Relaxed structures: Pt2PdAl

One point defect at a time was put into Pt2PdAl: Pt vacancy (12-fold site); Al-on-Pt antisite (12-fold site); Pd-on-Pt antisite (12-fold site). The perfect cell has 32 atoms. Its lattice was held, and the atoms relaxed.

Pt2PdAl (Fmmm), relaxed in r2SCAN+rVV10+SOC:
{"group": "Fmmm", "cell": {"a": 7.64, "b": 7.666, "c": 7.914}, "sites": [["Al", "8i", 0, 0, 0.2489], ["Pd", "8g", 0.205, 0, 0.5], ["Pt", "8f", 0.25, 0.25, 0.25], ["Pt", "8h", 0, 0.2067, 0]]}

A neutral Pt vacancy (12-fold site) in Pt2PdAl (Fmmm), 32-atom cell, relaxed in r2SCAN:
{"group": "I222", "cell": {"a": 7.653, "b": 7.957, "c": 15.409}, "sites": [["Al", "8k", 0.2479, 0.0015, 0.3752], ["Al", "8k", 0.2492, 0.0025, 0.8753], ["Pd", "8k", 0.0484, 0.256, 0.6226], ["Pd", "8k", 0.0492, 0.2515, 0.1244], ["Pt", "2a", 0, 0, 0], ["Pt", "2c", 0, 0, 0.5], ["Pt", "2d", 0, 0.5, 0], ["Pt", "4i", 0, 0, 0.2489], ["Pt", "4j", 0, 0.5, 0.2509], ["Pt", "8k", 0.2466, 0.2527, 0.4762], ["Pt", "8k", 0.2498, 0.2515, 0.7725]]}

A neutral Pt vacancy (12-fold site) in Pt2PdAl (Fmmm), 32-atom cell, relaxed in PBEsol:
{"group": "I222", "cell": {"a": 7.649, "b": 7.896, "c": 15.305}, "sites": [["Al", "8k", 0.248, 0, 0.6252], ["Al", "8k", 0.2481, 0.4989, 0.3767], ["Pd", "8k", 0.0413, 0.2552, 0.6229], ["Pd", "8k", 0.0427, 0.2507, 0.1245], ["Pt", "2a", 0, 0, 0], ["Pt", "2c", 0, 0, 0.5], ["Pt", "2d", 0, 0.5, 0], ["Pt", "4i", 0, 0, 0.2485], ["Pt", "4j", 0, 0.5, 0.2505], ["Pt", "8k", 0.247, 0.2519, 0.4792], ["Pt", "8k", 0.2497, 0.2506, 0.7702]]}

A neutral Al-on-Pt antisite (12-fold site) in Pt2PdAl (Fmmm), 32-atom cell, relaxed in r2SCAN:
{"group": "I222", "cell": {"a": 7.653, "b": 7.957, "c": 15.409}, "sites": [["Al", "2b", 0, 0.5, 0.5], ["Al", "8k", 0.2348, 0.002, 0.8675], ["Al", "8k", 0.249, 0.0033, 0.378], ["Pd", "8k", 0.0422, 0.2522, 0.1238], ["Pd", "8k", 0.0458, 0.2637, 0.6235], ["Pt", "2a", 0, 0, 0], ["Pt", "2c", 0, 0, 0.5], ["Pt", "2d", 0, 0.5, 0], ["Pt", "4i", 0, 0, 0.2541], ["Pt", "4j", 0, 0.5, 0.2475], ["Pt", "8k", 0.2443, 0.2638, 0.4783], ["Pt", "8k", 0.2486, 0.2471, 0.2699]]}

A neutral Al-on-Pt antisite (12-fold site) in Pt2PdAl (Fmmm), 32-atom cell, relaxed in PBEsol:
{"group": "I222", "cell": {"a": 7.649, "b": 7.896, "c": 15.305}, "sites": [["Al", "2b", 0, 0.5, 0.5], ["Al", "8k", 0.2359, 0.0009, 0.8681], ["Al", "8k", 0.2487, 0.0016, 0.3775], ["Pd", "8k", 0.035, 0.2516, 0.1239], ["Pd", "8k", 0.0378, 0.2632, 0.6237], ["Pt", "2a", 0, 0, 0], ["Pt", "2c", 0, 0, 0.5], ["Pt", "2d", 0, 0.5, 0], ["Pt", "4i", 0, 0, 0.2536], ["Pt", "4j", 0, 0.5, 0.2473], ["Pt", "8k", 0.2453, 0.2621, 0.4816], ["Pt", "8k", 0.2488, 0.2479, 0.2669]]}

A neutral Pd-on-Pt antisite (12-fold site) in Pt2PdAl (Fmmm), 32-atom cell, relaxed in r2SCAN:
{"group": "I222", "cell": {"a": 7.653, "b": 7.957, "c": 15.409}, "sites": [["Al", "8k", 0.2488, 0.002, 0.8746], ["Al", "8k", 0.2497, 0.002, 0.3751], ["Pd", "2b", 0, 0.5, 0.5], ["Pd", "8k", 0.0486, 0.2508, 0.1249], ["Pd", "8k", 0.0489, 0.2502, 0.6248], ["Pt", "2a", 0, 0, 0], ["Pt", "2c", 0, 0, 0.5], ["Pt", "2d", 0, 0.5, 0], ["Pt", "4i", 0, 0, 0.2494], ["Pt", "4j", 0, 0.5, 0.2505], ["Pt", "8k", 0.2496, 0.2503, 0.4768], ["Pt", "8k", 0.2499, 0.2494, 0.2729]]}

A neutral Pd-on-Pt antisite (12-fold site) in Pt2PdAl (Fmmm), 32-atom cell, relaxed in PBEsol:
{"group": "I222", "cell": {"a": 7.649, "b": 7.896, "c": 15.305}, "sites": [["Al", "8k", 0.2497, 0.0006, 0.875], ["Al", "8k", 0.2498, 0.0007, 0.375], ["Pd", "2b", 0, 0.5, 0.5], ["Pd", "8k", 0.0427, 0.2505, 0.1249], ["Pd", "8k", 0.0429, 0.25, 0.6248], ["Pt", "2a", 0, 0, 0], ["Pt", "2c", 0, 0, 0.5], ["Pt", "2d", 0, 0.5, 0], ["Pt", "4i", 0, 0, 0.2493], ["Pt", "4j", 0, 0.5, 0.2504], ["Pt", "8k", 0.2496, 0.2501, 0.4792], ["Pt", "8k", 0.2499, 0.2497, 0.2707]]}

A neutral Pd-on-Pt antisite (12-fold site) in Pt2PdAl (Fmmm), 32-atom cell, relaxed in r2SCAN+rVV10+SOC:
{"group": "I222", "cell": {"a": 7.64, "b": 7.914, "c": 15.332}, "sites": [["Al", "8k", 0.2492, 0.0011, 0.3748], ["Al", "8k", 0.2498, 0.0011, 0.8749], ["Pd", "2d", 0, 0.5, 0], ["Pd", "8k", 0.0453, 0.2507, 0.6249], ["Pd", "8k", 0.0455, 0.25, 0.1248], ["Pt", "2a", 0, 0, 0], ["Pt", "2b", 0, 0.5, 0.5], ["Pt", "2c", 0, 0, 0.5], ["Pt", "4i", 0, 0, 0.2507], ["Pt", "4j", 0, 0.5, 0.2494], ["Pt", "8k", 0.2497, 0.2501, 0.9781], ["Pt", "8k", 0.2499, 0.2495, 0.7717]]}
